Relaxed structures: Sn3Si2

A uniaxial stress strained Sn3Si2 along [11-20]. Positive strain is tensile. The atoms and the rest of the lattice relaxed, so that the only stress is the imposed one.

Sn3Si2 (R3m), relaxed in N12 (VASP):
{"group": "R3m", "cell": {"a": 4.302, "c": 52.721}, "sites": [["Si", "3a", 0, 0, 0.5023], ["Si", "3a", 0, 0, 0.6519], ["Si", "3a", 0, 0, 0.6958], ["Si", "3a", 0, 0, 0.9003], ["Sn", "3a", 0, 0, 0.0446], ["Sn", "3a", 0, 0, 0.0981], ["Sn", "3a", 0, 0, 0.2492], ["Sn", "3a", 0, 0, 0.3031], ["Sn", "3a", 0, 0, 0.4536], ["Sn", "3a", 0, 0, 0.8512]]}

Sn3Si2 (R3m), -0.8% uniaxial strain along [11-20], relaxed in r2SCAN (VASP):
{"group": "Cm", "cell": {"a": 7.528, "b": 4.298, "c": 17.874, "beta": 98.24}, "sites": [["Si", "2a", 0.0992, 0, 0.2993], ["Si", "2a", 0.3037, 0, 0.9115], ["Si", "2a", 0.3485, 0, 0.0443], ["Si", "2a", 0.4971, 0, 0.4944], ["Sn", "2a", 0.0486, 0.5, 0.6407], ["Sn", "2a", 0.1489, 0, 0.4468], ["Sn", "2a", 0.1966, 0.5, 0.0911], ["Sn", "2a", 0.2509, 0.5, 0.252], ["Sn", "2a", 0.401, 0.5, 0.7052], ["Sn", "2a", 0.4557, 0.5, 0.8648]]}

Sn3Si2 (R3m), -0.8% uniaxial strain along [11-20], relaxed in PBEsol (VASP):
{"group": "Cm", "cell": {"a": 7.501, "b": 4.287, "c": 17.805, "beta": 98.19}, "sites": [["Si", "2a", 0.0991, 0, 0.2989], ["Si", "2a", 0.304, 0, 0.9116], ["Si", "2a", 0.3487, 0, 0.0448], ["Si", "2a", 0.4965, 0, 0.4935], ["Sn", "2a", 0.0475, 0.5, 0.6399], ["Sn", "2a", 0.1484, 0, 0.4466], ["Sn", "2a", 0.1967, 0.5, 0.0914], ["Sn", "2a", 0.2511, 0.5, 0.2522], ["Sn", "2a", 0.4017, 0.5, 0.7057], ["Sn", "2a", 0.4562, 0.5, 0.8654]]}

Sn3Si2 (R3m), -0.8% uniaxial strain along [11-20], relaxed in N12 (VASP):
{"group": "Cm", "cell": {"a": 7.47, "b": 4.267, "c": 17.783, "beta": 98.18}, "sites": [["Si", "2a", 0.0033, 0.5, 0.5064], ["Si", "2a", 0.1515, 0.5, 0.9559], ["Si", "2a", 0.1959, 0.5, 0.0875], ["Si", "2a", 0.401, 0.5, 0.7008], ["Sn", "2a", 0.0438, 0, 0.1339], ["Sn", "2a", 0.0984, 0, 0.2943], ["Sn", "2a", 0.2491, 0, 0.7478], ["Sn", "2a", 0.3035, 0, 0.9092], ["Sn", "2a", 0.3515, 0.5, 0.5537], ["Sn", "2a", 0.4519, 0, 0.3606]]}

Sn3Si2 (R3m), +0.8% uniaxial strain along [11-20], relaxed in r2SCAN (VASP):
{"group": "Cm", "cell": {"a": 7.476, "b": 4.367, "c": 17.82, "beta": 97.85}, "sites": [["Si", "2a", 0.001, 0.5, 0.5058], ["Si", "2a", 0.1523, 0.5, 0.9556], ["Si", "2a", 0.196, 0.5, 0.0887], ["Si", "2a", 0.3997, 0.5, 0.7009], ["Sn", "2a", 0.0457, 0, 0.1351], ["Sn", "2a", 0.0974, 0, 0.2952], ["Sn", "2a", 0.2495, 0, 0.7478], ["Sn", "2a", 0.3026, 0, 0.9091], ["Sn", "2a", 0.3511, 0.5, 0.553], ["Sn", "2a", 0.4547, 0, 0.359]]}

Sn3Si2 (R3m), +0.8% uniaxial strain along [11-20], relaxed in PBEsol (VASP):
{"group": "Cm", "cell": {"a": 7.468, "b": 4.357, "c": 17.726, "beta": 97.9}, "sites": [["Si", "2a", 0.0999, 0, 0.2987], ["Si", "2a", 0.3038, 0, 0.9113], ["Si", "2a", 0.348, 0, 0.0451], ["Si", "2a", 0.4984, 0, 0.493], ["Sn", "2a", 0.0462, 0.5, 0.6401], ["Sn", "2a", 0.149, 0, 0.447], ["Sn", "2a", 0.1975, 0.5, 0.0913], ["Sn", "2a", 0.2505, 0.5, 0.2527], ["Sn", "2a", 0.4022, 0.5, 0.7053], ["Sn", "2a", 0.4545, 0.5, 0.8656]]}

Sn3Si2 (R3m), +0.8% uniaxial strain along [11-20], relaxed in N12 (VASP):
{"group": "Cm", "cell": {"a": 7.426, "b": 4.336, "c": 17.719, "beta": 97.87}, "sites": [["Si", "2a", 0.0014, 0.5, 0.5067], ["Si", "2a", 0.1524, 0.5, 0.9557], ["Si", "2a", 0.1958, 0.5, 0.0877], ["Si", "2a", 0.3997, 0.5, 0.7009], ["Sn", "2a", 0.0454, 0, 0.1338], ["Sn", "2a", 0.0973, 0, 0.2947], ["Sn", "2a", 0.2494, 0, 0.7475], ["Sn", "2a", 0.3028, 0, 0.9094], ["Sn", "2a", 0.3512, 0.5, 0.5534], ["Sn", "2a", 0.4546, 0, 0.3603]]}

Sn3Si2 (R3m), +1.6% uniaxial strain along [11-20], relaxed in r2SCAN (VASP):
{"group": "Cm", "cell": {"a": 7.459, "b": 4.402, "c": 17.79, "beta": 97.68}, "sites": [["Si", "2a", 0.0006, 0.5, 0.5058], ["Si", "2a", 0.1526, 0.5, 0.9555], ["Si", "2a", 0.1959, 0.5, 0.0888], ["Si", "2a", 0.3993, 0.5, 0.701], ["Sn", "2a", 0.0463, 0, 0.135], ["Sn", "2a", 0.097, 0, 0.2953], ["Sn", "2a", 0.2497, 0, 0.7477], ["Sn", "2a", 0.3022, 0, 0.9092], ["Sn", "2a", 0.3513, 0.5, 0.5529], ["Sn", "2a", 0.4551, 0, 0.3588]]}

Sn3Si2 (R3m), +1.6% uniaxial strain along [11-20], relaxed in PBEsol (VASP):
{"group": "Cm", "cell": {"a": 7.449, "b": 4.391, "c": 17.692, "beta": 97.71}, "sites": [["Si", "2a", 0.001, 0.5, 0.5071], ["Si", "2a", 0.1522, 0.5, 0.9548], ["Si", "2a", 0.1962, 0.5, 0.0888], ["Si", "2a", 0.3998, 0.5, 0.7014], ["Sn", "2a", 0.0462, 0, 0.1343], ["Sn", "2a", 0.0973, 0, 0.295], ["Sn", "2a", 0.2499, 0, 0.7471], ["Sn", "2a", 0.3021, 0, 0.9088], ["Sn", "2a", 0.3511, 0.5, 0.5529], ["Sn", "2a", 0.4542, 0, 0.3597]]}

Sn3Si2 (R3m), +1.6% uniaxial strain along [11-20], relaxed in N12 (VASP):
{"group": "Cm", "cell": {"a": 7.407, "b": 4.37, "c": 17.689, "beta": 97.69}, "sites": [["Si", "2a", 0.0008, 0.5, 0.5066], ["Si", "2a", 0.1528, 0.5, 0.9557], ["Si", "2a", 0.1957, 0.5, 0.0878], ["Si", "2a", 0.3993, 0.5, 0.701], ["Sn", "2a", 0.0459, 0, 0.1338], ["Sn", "2a", 0.0968, 0, 0.2949], ["Sn", "2a", 0.2496, 0, 0.7474], ["Sn", "2a", 0.3025, 0, 0.9095], ["Sn", "2a", 0.3514, 0.5, 0.5532], ["Sn", "2a", 0.4551, 0, 0.36]]}

Sn3Si2 (R3m), +1.6% uniaxial strain along [11-20], other dimensions held, relaxed in r2SCAN (VASP):
{"group": "Cm", "cell": {"a": 7.504, "b": 4.402, "c": 17.844, "beta": 98.06}, "sites": [["Si", "2a", 0.0006, 0.5, 0.5058], ["Si", "2a", 0.1523, 0.5, 0.9556], ["Si", "2a", 0.1963, 0.5, 0.0888], ["Si", "2a", 0.3995, 0.5, 0.7009], ["Sn", "2a", 0.0465, 0, 0.135], ["Sn", "2a", 0.0969, 0, 0.2954], ["Sn", "2a", 0.2498, 0, 0.7477], ["Sn", "2a", 0.3021, 0, 0.9092], ["Sn", "2a", 0.3511, 0.5, 0.5528], ["Sn", "2a", 0.4548, 0, 0.3587]]}

Sn3Si2 (R3m), +1.6% uniaxial strain along [11-20], other dimensions held, relaxed in PBEsol (VASP):
{"group": "Cm", "cell": {"a": 7.486, "b": 4.391, "c": 17.758, "beta": 98.08}, "sites": [["Si", "2a", 0.001, 0.5, 0.507], ["Si", "2a", 0.152, 0.5, 0.9549], ["Si", "2a", 0.1966, 0.5, 0.0888], ["Si", "2a", 0.4001, 0.5, 0.7014], ["Sn", "2a", 0.0465, 0, 0.1343], ["Sn", "2a", 0.0971, 0, 0.295], ["Sn", "2a", 0.2501, 0, 0.7471], ["Sn", "2a", 0.3018, 0, 0.9088], ["Sn", "2a", 0.351, 0.5, 0.5529], ["Sn", "2a", 0.4539, 0, 0.3597]]}

Sn3Si2 (R3m), +1.6% uniaxial strain along [11-20], other dimensions held, relaxed in N12 (VASP):
{"group": "Cm", "cell": {"a": 7.451, "b": 4.37, "c": 17.748, "beta": 98.04}, "sites": [["Si", "2a", 0.001, 0.5, 0.5069], ["Si", "2a", 0.1525, 0.5, 0.9557], ["Si", "2a", 0.1959, 0.5, 0.0877], ["Si", "2a", 0.3998, 0.5, 0.7011], ["Sn", "2a", 0.0459, 0, 0.1336], ["Sn", "2a", 0.097, 0, 0.2949], ["Sn", "2a", 0.2498, 0, 0.7471], ["Sn", "2a", 0.3023, 0, 0.9094], ["Sn", "2a", 0.3512, 0.5, 0.5532], ["Sn", "2a", 0.4545, 0, 0.3603]]}
